Relaxed structures: Ag4Al5

Films of Ag4Al5 with (100) faces were cut to different thicknesses. Each has the bulk's composition, and bare surfaces. Indices refer to the conventional cell of the ordered crystal (P-1). On the cubic axes of the simpler crystal in which Al and Ag aren't told apart, (100) is of the type {421}. The in-plane lattice was held at the bulk's, and all atoms relaxed.

The (100) surface of Ag4Al5 (P-1), 4.0 Å film, relaxed in r2SCAN:
9
Lattice="4.988 -0.0067 0 -0.0691 7.3238 0 0 0 16.6589" pbc="T T F"
Ag 0.655 1.429 6.732
Al 4.789 6.204 7.061
Al 4.172 3.636 7.418
Ag 3.279 0.867 8.01
Al 2.521 5.679 8.329
Ag 1.832 3.166 8.649
Al 0.939 0.397 9.241
Al 0.253 5.153 9.598
Ag 4.456 2.605 9.927

The (100) surface of Ag4Al5 (P-1), 4.0 Å film, relaxed in PBEsol:
9
Lattice="4.9687 -0.0001 0 -0.0592 7.2741 0 0 0 16.6589" pbc="T T F"
Ag 0.717 1.342 6.753
Al 4.857 6.126 6.993
Al 4.191 3.529 7.371
Ag 3.292 0.849 8.039
Al 2.519 5.643 8.329
Ag 1.805 3.163 8.62
Al 0.906 0.483 9.288
Al 0.18 5.161 9.666
Ag 4.38 2.67 9.906

The (100) surface of Ag4Al5 (P-1), 12.1 Å film, relaxed in r2SCAN:
27
Lattice="4.988 -0.0067 0 -0.0691 7.3238 0 0 0 24.7212" pbc="T T F"
Ag 0.727 1.491 6.758
Al -0.048 6.215 7.165
Al 4.194 3.561 7.521
Ag 3.274 0.912 7.81
Al 2.463 5.699 8.281
Ag 1.787 3.158 8.783
Al 0.951 0.494 9.279
Al 0.095 5.158 9.72
Ag 4.348 2.562 10.193
Ag 3.357 7.183 10.519
Al 2.604 4.578 11.014
Al 1.855 1.952 11.524
Ag 0.896 6.618 11.881
Al 0.123 4.04 12.361
Ag 4.338 1.455 12.84
Al 3.379 6.121 13.198
Al 2.63 3.495 13.707
Ag 1.876 0.89 14.202
Ag 0.886 5.511 14.528
Al 0.151 2.922 15.001
Al 4.352 0.255 15.442
Ag 3.447 4.915 15.938
Al 2.771 2.375 16.44
Ag 1.959 7.161 16.911
Al 1.04 4.512 17.2
Al 0.294 1.865 17.556
Ag 4.507 6.582 17.963

The (100) surface of Ag4Al5 (P-1), 12.1 Å film, relaxed in PBEsol:
27
Lattice="4.9687 -0.0001 0 -0.0592 7.2741 0 0 0 24.7212" pbc="T T F"
Ag 0.743 1.457 6.789
Al 4.91 6.172 7.153
Al 4.183 3.492 7.542
Ag 3.262 0.906 7.842
Al 2.434 5.66 8.244
Ag 1.778 3.137 8.803
Al 0.918 0.505 9.289
Al 0.091 5.119 9.72
Ag 4.319 2.55 10.208
Ag 3.344 7.132 10.518
Al 2.59 4.55 11.01
Al 1.856 1.922 11.539
Ag 0.892 6.573 11.873
Al 0.128 4.013 12.361
Ag 4.332 1.453 12.848
Al 3.368 6.104 13.182
Al 2.634 3.476 13.711
Ag 1.88 0.894 14.204
Ag 0.906 5.476 14.513
Al 0.165 2.907 15.001
Al 4.365 0.247 15.432
Ag 3.446 4.888 15.918
Al 2.79 2.365 16.477
Ag 1.962 7.119 16.88
Al 1.042 4.533 17.179
Al 0.315 1.853 17.568
Ag 4.481 6.569 17.932

The (100) surface of Ag4Al5 (P-1), 16.1 Å film, relaxed in r2SCAN:
36
Lattice="4.988 -0.0067 0 -0.0691 7.3238 0 0 0 28.7523" pbc="T T F"
Ag 0.677 1.473 6.79
Al 4.873 6.193 7.222
Al 4.179 3.541 7.564
Ag 3.231 0.887 7.825
Al 2.436 5.659 8.328
Ag 1.777 3.127 8.806
Al 0.941 0.48 9.302
Al 0.098 5.113 9.757
Ag 4.343 2.539 10.227
Ag 3.391 7.158 10.524
Al 2.62 4.562 11.043
Al 1.877 1.929 11.534
Ag 0.923 6.611 11.881
Al 0.162 4.03 12.396
Ag 4.371 1.441 12.885
Al 3.421 6.135 13.234
Al 2.659 3.502 13.679
Ag 1.904 0.903 14.196
Ag 0.932 5.532 14.556
Al 0.177 2.932 15.074
Al 4.403 0.293 15.518
Ag 3.453 4.986 15.868
Al 2.674 2.404 16.356
Ag 1.843 7.148 16.871
Al 0.959 4.505 17.218
Al 0.216 1.872 17.709
Ag 4.364 6.594 18.228
Ag 3.481 3.889 18.525
Al 2.738 1.321 18.995
Al 1.895 5.955 19.45
Ag 1.059 3.308 19.947
Al 0.4 0.775 20.424
Ag 4.593 5.54 20.927
Al 3.645 2.887 21.188
Al 2.951 0.235 21.531
Ag 2.158 4.962 21.962

The (100) surface of Ag4Al5 (P-1), 16.1 Å film, relaxed in PBEsol:
36
Lattice="4.9687 -0.0001 0 -0.0592 7.2741 0 0 0 28.7523" pbc="T T F"
Ag 0.675 1.457 6.819
Al 4.826 6.174 7.204
Al 4.145 3.493 7.575
Ag 3.202 0.902 7.854
Al 2.383 5.643 8.281
Ag 1.747 3.126 8.825
Al 0.894 0.506 9.311
Al 0.076 5.092 9.756
Ag 4.297 2.541 10.237
Ag 3.361 7.12 10.52
Al 2.59 4.546 11.036
Al 1.861 1.907 11.549
Ag 0.905 6.573 11.881
Al 0.151 4.011 12.395
Ag 4.349 1.445 12.888
Al 3.398 6.124 13.224
Al 2.649 3.486 13.682
Ag 1.891 0.9 14.201
Ag 0.942 5.494 14.551
Al 0.184 2.908 15.07
Al 4.404 0.271 15.529
Ag 3.453 4.949 15.864
Al 2.682 2.384 16.357
Ag 1.869 7.096 16.871
Al 0.972 4.487 17.204
Al 0.244 1.849 17.716
Ag 4.382 6.549 18.233
Ag 3.505 3.853 18.516
Al 2.757 1.302 18.996
Al 1.939 5.889 19.441
Ag 1.086 3.268 19.927
Al 0.45 0.752 20.471
Ag 4.6 5.492 20.899
Al 3.657 2.902 21.177
Al 2.976 0.221 21.549
Ag 2.158 4.938 21.933
